Relaxed structures: Cd4SSe2Te

In Cd4SSe2Te, every Cd atom was replaced by Mg, Zn or Hg. Each began in the structure of Cd4SSe2Te, and the atoms and the lattice relaxed within its symmetry.

Cd4SSe2Te (P3m1), relaxed in PBEsol (VASP):
{"group": "P3m1", "cell": {"a": 4.33, "c": 28.336}, "sites": [["Cd", "1a", 0, 0, 0.125], ["Cd", "1a", 0, 0, 0.3721], ["Cd", "1a", 0, 0, 0.6088], ["Cd", "1a", 0, 0, 0.888], ["Cd", "1c", "2/3", "1/3", 0.0118], ["Cd", "1c", "2/3", "1/3", 0.2486], ["Cd", "1c", "2/3", "1/3", 0.4957], ["Cd", "1c", "2/3", "1/3", 0.7479], ["S", "1a", 0, 0, 0.0355], ["S", "1a", 0, 0, 0.52], ["Se", "1a", 0, 0, 0.2788], ["Se", "1c", "2/3", "1/3", 0.1553], ["Se", "1c", "2/3", "1/3", 0.4024], ["Se", "1c", "2/3", "1/3", 0.9181], ["Te", "1a", 0, 0, 0.7886], ["Te", "1c", "2/3", "1/3", 0.6496]]}

Mg4SSe2Te (P3m1), relaxed in PBEsol (VASP):
{"group": "P3m1", "cell": {"a": 4.254, "c": 27.386}, "sites": [["Mg", "1a", 0, 0, 0.1259], ["Mg", "1a", 0, 0, 0.3716], ["Mg", "1a", 0, 0, 0.6052], ["Mg", "1a", 0, 0, 0.8927], ["Mg", "1c", "2/3", "1/3", 0.015], ["Mg", "1c", "2/3", "1/3", 0.2488], ["Mg", "1c", "2/3", "1/3", 0.4942], ["Mg", "1c", "2/3", "1/3", 0.749], ["S", "1a", 0, 0, 0.0369], ["S", "1a", 0, 0, 0.5161], ["Se", "1a", 0, 0, 0.2774], ["Se", "1c", "2/3", "1/3", 0.1547], ["Se", "1c", "2/3", "1/3", 0.4001], ["Se", "1c", "2/3", "1/3", 0.9209], ["Te", "1a", 0, 0, 0.7905], ["Te", "1c", "2/3", "1/3", 0.6471]]}

Zn4SSe2Te (P3m1), relaxed in PBEsol (VASP):
{"group": "P3m1", "cell": {"a": 4.01, "c": 26.348}, "sites": [["S", "1a", 0, 0, 0.0363], ["S", "1a", 0, 0, 0.5207], ["Se", "1a", 0, 0, 0.2791], ["Se", "1c", "2/3", "1/3", 0.1557], ["Se", "1c", "2/3", "1/3", 0.4027], ["Se", "1c", "2/3", "1/3", 0.9182], ["Te", "1a", 0, 0, 0.7881], ["Te", "1c", "2/3", "1/3", 0.6492], ["Zn", "1a", 0, 0, 0.1247], ["Zn", "1a", 0, 0, 0.372], ["Zn", "1a", 0, 0, 0.6085], ["Zn", "1a", 0, 0, 0.8875], ["Zn", "1c", "2/3", "1/3", 0.0113], ["Zn", "1c", "2/3", "1/3", 0.2485], ["Zn", "1c", "2/3", "1/3", 0.4958], ["Zn", "1c", "2/3", "1/3", 0.7477]]}

Hg4SSe2Te (P3m1), relaxed in PBEsol (VASP):
{"group": "P3m1", "cell": {"a": 4.362, "c": 28.604}, "sites": [["Hg", "1a", 0, 0, 0.1248], ["Hg", "1a", 0, 0, 0.3724], ["Hg", "1a", 0, 0, 0.6095], ["Hg", "1a", 0, 0, 0.8868], ["Hg", "1c", "2/3", "1/3", 0.0114], ["Hg", "1c", "2/3", "1/3", 0.2487], ["Hg", "1c", "2/3", "1/3", 0.4964], ["Hg", "1c", "2/3", "1/3", 0.7474], ["S", "1a", 0, 0, 0.035], ["S", "1a", 0, 0, 0.521], ["Se", "1a", 0, 0, 0.2792], ["Se", "1c", "2/3", "1/3", 0.1554], ["Se", "1c", "2/3", "1/3", 0.403], ["Se", "1c", "2/3", "1/3", 0.9172], ["Te", "1a", 0, 0, 0.7878], ["Te", "1c", "2/3", "1/3", 0.6501]]}

Hg4SSe2Te (P3m1), held on the lattice of Cd4SSe2Te, relaxed in PBEsol (VASP):
{"group": "P3m1", "cell": {"a": 4.33, "c": 28.336}, "sites": [["Hg", "1a", 0, 0, 0.1248], ["Hg", "1a", 0, 0, 0.3724], ["Hg", "1a", 0, 0, 0.6092], ["Hg", "1a", 0, 0, 0.887], ["Hg", "1c", "2/3", "1/3", 0.0118], ["Hg", "1c", "2/3", "1/3", 0.2487], ["Hg", "1c", "2/3", "1/3", 0.4966], ["Hg", "1c", "2/3", "1/3", 0.7474], ["S", "1a", 0, 0, 0.0348], ["S", "1a", 0, 0, 0.5205], ["Se", "1a", 0, 0, 0.2791], ["Se", "1c", "2/3", "1/3", 0.1553], ["Se", "1c", "2/3", "1/3", 0.4029], ["Se", "1c", "2/3", "1/3", 0.9174], ["Te", "1a", 0, 0, 0.788], ["Te", "1c", "2/3", "1/3", 0.65]]}
